Relaxed structures: ZnO

In ZnO, one Zn atom in 16 was replaced by Nb or Rh. All runs used one cell of 32 atoms, in which the atoms and the lattice relaxed.

ZnO (Fm-3m), relaxed in MS0 (VASP):
{"group": "Fm-3m", "cell": {"a": 4.29}, "sites": [["O", "4b", 0, 0, 0.5], ["Zn", "4a", 0, 0, 0]]}

Nb substituting for Zn in ZnO (Fm-3m), 1 in 16, spin-polarized, relaxed in r2SCAN (our DFT code):
{"group": "Im-3m", "cell": {"a": 8.62}, "sites": [["Nb", "2a", 0, 0, 0], ["O", "8c", 0.25, 0.25, 0.25], ["O", "12d", 0, 0.25, 0.5], ["O", "12e", 0, 0, 0.254], ["Zn", "6b", 0, 0, 0.5], ["Zn", "24h", 0, 0.2533, 0.2533]]}

Nb substituting for Zn in ZnO (Fm-3m), 1 in 16, spin-polarized, relaxed in PBEsol (our DFT code):
{"group": "Im-3m", "cell": {"a": 8.617}, "sites": [["Nb", "2a", 0, 0, 0], ["O", "8c", 0.25, 0.25, 0.25], ["O", "12d", 0, 0.25, 0.5], ["O", "12e", 0, 0, 0.2503], ["Zn", "6b", 0, 0, 0.5], ["Zn", "24h", 0, 0.2534, 0.2534]]}

Nb substituting for Zn in ZnO (Fm-3m), 1 in 16, spin-polarized, relaxed in MS0 (VASP):
{"group": "Im-3m", "cell": {"a": 8.665}, "sites": [["Nb", "2a", 0, 0, 0], ["O", "8c", 0.25, 0.25, 0.25], ["O", "12d", 0, 0.25, 0.5], ["O", "12e", 0, 0, 0.2511], ["Zn", "6b", 0, 0, 0.5], ["Zn", "24h", 0, 0.2539, 0.2539]]}

Rh substituting for Zn in ZnO (Fm-3m), 1 in 16, relaxed in r2SCAN (our DFT code):
{"group": "Im-3m", "cell": {"a": 8.568}, "sites": [["O", "8c", 0.25, 0.25, 0.25], ["O", "12d", 0, 0.25, 0.5], ["O", "12e", 0, 0, 0.2522], ["Rh", "2a", 0, 0, 0], ["Zn", "6b", 0, 0, 0.5], ["Zn", "24h", 0, 0.2509, 0.2509]]}

Rh substituting for Zn in ZnO (Fm-3m), 1 in 16, relaxed in PBEsol (our DFT code):
{"group": "Im-3m", "cell": {"a": 8.575}, "sites": [["O", "8c", 0.25, 0.25, 0.25], ["O", "12d", 0, 0.25, 0.5], ["O", "12e", 0, 0, 0.243], ["Rh", "2a", 0, 0, 0], ["Zn", "6b", 0, 0, 0.5], ["Zn", "24h", 0, 0.251, 0.251]]}

Rh substituting for Zn in ZnO (Fm-3m), 1 in 16, relaxed in MS0 (VASP):
{"group": "Im-3m", "cell": {"a": 8.631}, "sites": [["O", "8c", 0.25, 0.25, 0.25], ["O", "12d", 0, 0.25, 0.5], ["O", "12e", 0, 0, 0.2431], ["Rh", "2a", 0, 0, 0], ["Zn", "6b", 0, 0, 0.5], ["Zn", "24h", 0, 0.2518, 0.2518]]}
